Computed properties of Ag2ZnSiO4 (C2/m)

This crystal was built from Cu2ZnSiO4 (C2/m; itself made from CuInO2 by substitution) by replacing Cu by Ag.

Method
We optimised the atoms and lattice with plane-wave r2SCAN in VASP, keeping the symmetry. We then ran RPA@r2SCAN (VASP) on the result. For comparison we relaxed it with PBEsol (Quantum ESPRESSO).

Computing times, on virtual CPUs of a shared Intel Xeon server
Method | k-points | One run
r2SCAN (VASP) | 14×14×8 | not given
PBEsol (Quantum ESPRESSO) | 14×14×8 | 3.4 min on 16 CPUs
RPA@r2SCAN (VASP) | n/a | not given
One run is the wall time to compute the 8-atom cell from scratch, at fixed geometry with those k-points, plus any analysis of its bands, orbitals and charges, which differs between methods. The RPA's time for a cell covers about twenty starts of its program, on the primitive cell and several k-meshes, which count as one run.

The RPA's numerical error is about 5 meV per atom in a crystal with a clear gap and 15 in one without, or at times three times that, so it doesn't resolve smaller differences.

Structure
The crystal is monoclinic (C2/m). Its primitive cell in extended XYZ format, in Å:
8
Lattice="6.1232 -1.4289 0.2569 6.1232 1.4289 0.2569 -0.7352 0 5.1824" pbc="T T T"
O 0.866 0 0.82
O 10.645 0 4.876
O 6.518 0 4.087
O 4.993 0 1.609
Si 6.123 0 0.257
Ag 8.6 0 4.315
Ag 2.911 0 1.381
Zn -0.368 0 2.591

Stability
At 0 K, the machine-learned potential MACE-MPA-0 finds no imaginary vibration in a supercell of 64 atoms.

Properties
Band gap (eV): r2SCAN gives 1.08
Formation energy (eV/atom): r2SCAN gives −1.539, PBEsol gives −1.411, RPA@r2SCAN gives −1.535
Volume per atom (Å³): r2SCAN gives 11.40, PBEsol gives 11.30

In r2SCAN the gap is indirect; the valence edge is mainly Ag d and O p. GAM typically makes a semiconductor's gap 0.7 eV too narrow. GAM in the program VASP disagrees on the band gap, giving 0.57 eV.

Experiment
A sample of this composition has been made, with a cell that fits Pc (Hoerlin et al., 1995).